Computed properties of Mg2Zn2S2SeTe (Pmm2)

This crystal was built from Zn4S2SeTe (P-4m2; itself made from ZnSe by substitution) by making a 1 + 1 superlattice of Zn and Mg (100) planes (on the ordered crystal's own axes).

How was it computed?
VASP relaxed the cell in HSE06, with PBE PAW potentials (Mg, S, Zn, Se, Te_GW), a 450 eV cutoff, Gaussian smearing of 0.02 eV, 25% exact exchange screened at 0.2 1/Å, and energies, forces and stresses corrected to twice the k-points along each axis by r2SCAN's change. A copy was also relaxed with r2SCAN (VASP).

Computing times, on virtual CPUs of a shared Intel Xeon server
Method | k-points | One run
HSE06 (VASP) | 4×4×2 | not given
r2SCAN (VASP) | 7×7×3 | not given
GLLB-SC (GPAW) | 7×7×3 | 2.2 min on 2 CPUs
MS0 (VASP) | 7×7×3 | not given
DD-RSH-CAM (VASP) | 4×4×2 | not given
One run is the wall time to compute the 8-atom cell from scratch, at fixed geometry with those k-points, plus any analysis of its bands, orbitals and charges, which differs between methods. One run of DD-RSH-CAM (VASP) leaves out the run for its permittivity. Semilocal runs correct the energies, forces and stresses of HSE06 (VASP) for a coarse k-mesh, and a single run's time leaves them out.

Spin-orbit coupling is left out of the properties listed below, though the crystal holds Te. The formation energy's elemental references include the S8 molecule. The HSE06 k-mesh is coarse, which can put its gap about 0.05 eV off.

What does the calculation predict?
Property | Method and value
Band gap (eV) | HSE06 gives 2.01, r2SCAN gives 1.59
Formation energy (eV/atom) | HSE06 gives −1.065, r2SCAN gives −1.099
Volume per atom (Å³) | HSE06 gives 24.39, r2SCAN gives 24.16

In HSE06 the gap is indirect; the valence edge is mainly Te p; the conduction edge is mainly Zn s and S s. LDA in the program ABINIT disagrees on the band gap, giving 0.90 eV. PBEsol in the program Quantum ESPRESSO disagrees on the band gap, giving 0.96 eV.

What is known of its stability?
At 0 K, the machine-learned potential PET-OMat-S finds no imaginary vibration in a supercell of 32 atoms.

Where are the atoms?
data_Mg2Zn2S2SeTe
_symmetry_space_group_name_H-M 'Pmm2'
_symmetry_Int_Tables_number 25
_cell_length_a 4.076
_cell_length_b 4.135
_cell_length_c 11.579
_cell_angle_alpha 90
_cell_angle_beta 90
_cell_angle_gamma 90
loop_
_atom_site_label
_atom_site_fract_x
_atom_site_fract_y
_atom_site_fract_z
S1 0.5 0.5 0.2348
S2 0.5 0.5 0.7573
Mg1 0.5 0 0.3508
Zn1 0 0.5 0.1241
Mg2 0.5 0 0.8727
Zn2 0 0.5 0.6459
Se1 0 0 0.0062
Te1 0 0 0.5082